Relaxed structures: ThPtIn

One point defect at a time was put into ThPtIn: Th-on-In antisite; Th vacancy; Pt-on-Th antisite. The perfect cell has 27 atoms. Its lattice was held, and the atoms relaxed.

ThPtIn (started in P-62m), relaxed in r2SCAN+D3(BJ):
{"group": "P31m", "cell": {"a": 7.549, "c": 4.184}, "sites": [["In", "3c", 0, 0.247, 0.5], ["Pt", "1a", 0, 0, 0.9999], ["Pt", "2b", "1/3", "2/3", 0.5], ["Th", "3c", 0, 0.5865, 0.0001]]}

A neutral Th-on-In antisite in ThPtIn (P-62m), 27-atom cell, relaxed in r2SCAN:
27
Lattice="3.7962 6.5753 -4.1968 3.7962 -6.5753 -4.1968 -7.5925 0 -4.1968" pbc="T T T"
In 0.955 -1.615 -10.49
In 0.955 1.615 -10.49
Th -1.545 -2.692 -8.392
Pt -0.033 0 -8.392
Th -1.545 2.692 -8.392
Th 3.053 0 -8.285
Pt -0.038 -4.38 -6.279
Pt -3.8 -2.205 -6.308
Pt 3.805 -2.182 -6.269
In 0.936 -1.657 -6.299
In 5.709 0 -6.33
In 0.936 1.657 -6.299
Pt -3.8 2.205 -6.308
Pt 3.805 2.182 -6.269
Pt -0.038 4.38 -6.279
In -1.882 0 -6.247
Th -4.541 0 -4.294
Th -1.53 -2.764 -4.246
Pt -7.585 0 -4.2
Pt 0.068 0 -4.212
Th 3.154 0 -4.213
Th -1.53 2.764 -4.246
Th 2.284 -3.815 -4.148
Th 2.284 3.815 -4.148
In 0.938 -1.657 -2.107
Th -1.952 0 -2.131
In 0.938 1.657 -2.107

A neutral Th-on-In antisite in ThPtIn (P-62m), 27-atom cell, relaxed in PBEsol:
27
Lattice="3.7548 6.5036 -4.167 3.7548 -6.5036 -4.167 -7.5097 0 -4.167" pbc="T T T"
In 0.934 -1.607 -10.408
In 0.934 1.607 -10.408
Th -1.537 -2.669 -8.331
Pt -0.029 0 -8.329
Th -1.537 2.669 -8.331
Th 3.03 0 -8.24
Pt -3.757 -2.176 -6.257
In 0.932 -1.642 -6.256
In 5.649 0 -6.283
In 0.932 1.642 -6.256
Pt -3.757 2.176 -6.257
Pt -0.063 -4.318 -6.24
Pt 3.768 -2.154 -6.235
In -1.863 0 -6.208
Pt 3.768 2.154 -6.235
Pt -0.063 4.318 -6.24
Th -4.476 0 -4.251
Th -1.512 -2.719 -4.201
Pt -7.49 0 -4.17
Pt 0.071 0 -4.184
Th 3.124 0 -4.18
Th -1.512 2.719 -4.201
Th 2.26 -3.78 -4.131
Th 2.26 3.78 -4.131
In 0.935 -1.639 -2.094
Th -1.939 0 -2.112
In 0.935 1.639 -2.094

A neutral Th-on-In antisite in ThPtIn (P-62m), 27-atom cell, relaxed in r2SCAN+D3(BJ):
27
Lattice="3.7744 6.5374 -4.1839 3.7744 -6.5374 -4.1839 -7.5488 0 -4.1839" pbc="T T T"
In 0.945 -1.607 -10.456
In 0.945 1.607 -10.456
Th -1.539 -2.68 -8.366
Pt -0.032 0 -8.366
Th -1.539 2.68 -8.366
Th 3.041 0 -8.265
Pt -0.045 -4.349 -6.259
Pt -3.776 -2.19 -6.287
Pt 3.784 -2.17 -6.253
In 0.931 -1.646 -6.28
In 5.679 0 -6.312
In 0.931 1.646 -6.28
Pt -3.776 2.19 -6.287
Pt 3.784 2.17 -6.253
Pt -0.045 4.349 -6.259
In -1.869 0 -6.23
Th -4.507 0 -4.276
Th -1.525 -2.745 -4.228
Pt -7.536 0 -4.186
Pt 0.07 0 -4.2
Th 3.141 0 -4.2
Th -1.525 2.745 -4.228
Th 2.268 -3.792 -4.139
Th 2.268 3.792 -4.139
In 0.936 -1.645 -2.101
Th -1.945 0 -2.123
In 0.936 1.645 -2.101

A neutral Th vacancy in ThPtIn (P-62m), 27-atom cell, relaxed in r2SCAN:
26
Lattice="3.7962 6.5753 -4.1968 3.7962 -6.5753 -4.1968 -7.5925 0 -4.1968" pbc="T T T"
In -1.891 0 -10.431
Th -1.505 -2.747 -8.41
Pt 0.023 0 -8.415
Th 3.143 0 -8.377
Pt 7.36 0 -8.418
Th -1.505 2.747 -8.41
In -2.739 -5.046 -6.405
Pt -3.729 -2.313 -6.405
Pt -3.729 2.313 -6.405
In -2.739 5.046 -6.405
Pt 3.802 -2.193 -6.278
In 0.937 -1.582 -6.287
In 0.937 1.582 -6.287
Pt 3.802 2.193 -6.278
Pt 0.033 -4.276 -6.191
In -2.004 0 -6.215
Pt 0.033 4.276 -6.191
Th 2.22 -3.851 -4.187
Th -1.609 -2.699 -4.195
Pt -0.057 0 -4.168
Th 3.137 0 -4.175
Th -1.609 2.699 -4.195
Th 2.22 3.851 -4.187
In -2.089 0 -2.245
In 1.006 -1.547 -2.01
In 1.006 1.547 -2.01

A neutral Th vacancy in ThPtIn (P-62m), 27-atom cell, relaxed in PBEsol:
26
Lattice="3.7548 6.5036 -4.167 3.7548 -6.5036 -4.167 -7.5097 0 -4.167" pbc="T T T"
In -1.876 0 -10.355
Pt 0.024 0 -8.352
Pt 7.275 0 -8.362
Th -1.485 -2.712 -8.35
Th 3.113 0 -8.32
Th -1.485 2.712 -8.35
In -2.713 -4.986 -6.363
Pt -3.694 -2.283 -6.352
Pt -3.694 2.283 -6.352
In -2.713 4.986 -6.363
Pt 0.028 -4.23 -6.161
Pt 3.759 -2.169 -6.231
In 0.933 -1.567 -6.239
In -1.98 0 -6.165
In 0.933 1.567 -6.239
Pt 3.759 2.169 -6.231
Pt 0.028 4.23 -6.161
Th 2.191 -3.811 -4.159
Th -1.589 -2.675 -4.164
Th -1.589 2.675 -4.164
Th 2.191 3.811 -4.159
Pt -0.041 0 -4.135
Th 3.107 0 -4.14
In -2.065 0 -2.235
In 0.994 -1.541 -1.996
In 0.994 1.541 -1.996

A neutral Th vacancy in ThPtIn (P-62m), 27-atom cell, relaxed in r2SCAN+D3(BJ):
26
Lattice="3.7744 6.5374 -4.1839 3.7744 -6.5374 -4.1839 -7.5488 0 -4.1839" pbc="T T T"
In -1.879 0 -10.4
Th -1.496 -2.734 -8.384
Pt 0.022 0 -8.388
Th 3.129 0 -8.355
Pt 7.322 0 -8.394
Th -1.496 2.734 -8.384
In -2.726 -5.018 -6.387
Pt -3.712 -2.293 -6.376
Pt -3.712 2.293 -6.376
In -2.726 5.018 -6.387
Pt 3.781 -2.183 -6.259
In 0.932 -1.573 -6.268
In 0.932 1.573 -6.268
Pt 3.781 2.183 -6.259
Pt 0.03 -4.257 -6.182
In -1.99 0 -6.192
Pt 0.03 4.257 -6.182
Th 2.205 -3.825 -4.175
Th -1.603 -2.685 -4.183
Pt -0.049 0 -4.155
Th 3.124 0 -4.159
Th -1.603 2.685 -4.183
Th 2.205 3.825 -4.175
In -2.075 0 -2.243
In 1.001 -1.537 -2.002
In 1.001 1.537 -2.002

A neutral Pt-on-Th antisite in ThPtIn (P-62m), 27-atom cell, relaxed in r2SCAN:
27
Lattice="3.7962 6.5753 -4.1968 3.7962 -6.5753 -4.1968 -7.5925 0 -4.1968" pbc="T T T"
In 1.023 -1.543 -10.522
In -1.87 0.042 -10.44
Th -1.473 -2.704 -8.406
Pt 0.054 0.049 -8.411
Pt 7.411 0.037 -8.413
Th 3.152 0.05 -8.365
Th -1.511 2.775 -8.42
Pt -3.677 -2.262 -6.496
In -2.724 -5.003 -6.413
Pt -3.713 2.339 -6.389
Pt 3.817 -2.152 -6.264
In 0.936 -1.54 -6.274
In 0.953 1.638 -6.279
Pt 3.798 2.224 -6.281
Pt 0.031 -4.239 -6.189
In -1.996 0.062 -6.198
Pt 0.066 4.336 -6.116
Th 2.232 -3.839 -4.218
Th -1.674 -2.61 -4.209
Pt -4.905 -1.043 -4.248
Th 3.165 0.026 -4.175
Pt -0.047 0.063 -4.166
Th -1.567 2.731 -4.157
Th 2.21 3.883 -4.165
In -2.087 0.049 -2.242
In 0.922 -1.571 -2.1
In 1.065 1.561 -1.993

A neutral Pt-on-Th antisite in ThPtIn (P-62m), 27-atom cell, relaxed in PBEsol:
27
Lattice="3.7548 6.5036 -4.167 3.7548 -6.5036 -4.167 -7.5097 0 -4.167" pbc="T T T"
In 1.007 -1.532 -10.449
In -1.856 0.043 -10.36
Pt 7.324 0.02 -8.357
Th -1.487 2.761 -8.359
Th -1.455 -2.672 -8.344
Pt 0.05 0.049 -8.347
Th 3.121 0.045 -8.31
In -2.694 -4.952 -6.373
Pt -3.652 -2.245 -6.431
Pt -3.678 2.305 -6.338
Pt 0.028 -4.197 -6.157
Pt 3.778 -2.131 -6.213
In 0.934 -1.529 -6.226
In 0.947 1.62 -6.234
Pt 3.757 2.197 -6.235
In -1.975 0.058 -6.145
Pt 0.05 4.281 -6.1
Th 2.201 -3.805 -4.187
Th -1.649 -2.591 -4.178
Pt -4.832 -0.945 -4.219
Th 3.132 0.027 -4.138
Pt -0.031 0.061 -4.133
Th -1.548 2.703 -4.128
Th 2.181 3.84 -4.139
In -2.07 0.043 -2.241
In 0.918 -1.566 -2.087
In 1.052 1.549 -1.974

A neutral Pt-on-Th antisite in ThPtIn (P-62m), 27-atom cell, relaxed in r2SCAN+D3(BJ):
27
Lattice="3.7744 6.5374 -4.1839 3.7744 -6.5374 -4.1839 -7.5488 0 -4.1839" pbc="T T T"
In 1.015 -1.534 -10.492
In -1.86 0.042 -10.405
Th -1.467 -2.693 -8.38
Pt 0.051 0.049 -8.385
Pt 7.363 0.035 -8.388
Th -1.497 2.769 -8.395
Th 3.139 0.047 -8.342
Pt -3.662 -2.249 -6.463
In -2.709 -4.979 -6.396
Pt -3.693 2.318 -6.364
In 0.932 -1.534 -6.256
In 0.948 1.625 -6.261
Pt 3.777 2.214 -6.26
Pt 0.027 -4.224 -6.18
Pt 3.797 -2.143 -6.243
In -1.98 0.059 -6.178
Pt 0.061 4.31 -6.11
Th 2.214 -3.816 -4.203
Th -1.661 -2.601 -4.196
Pt -4.871 -0.982 -4.231
Th 3.149 0.026 -4.159
Pt -0.039 0.06 -4.153
Th 2.193 3.856 -4.153
Th -1.561 2.714 -4.146
In -2.076 0.045 -2.244
In 0.921 -1.561 -2.089
In 1.06 1.549 -1.984
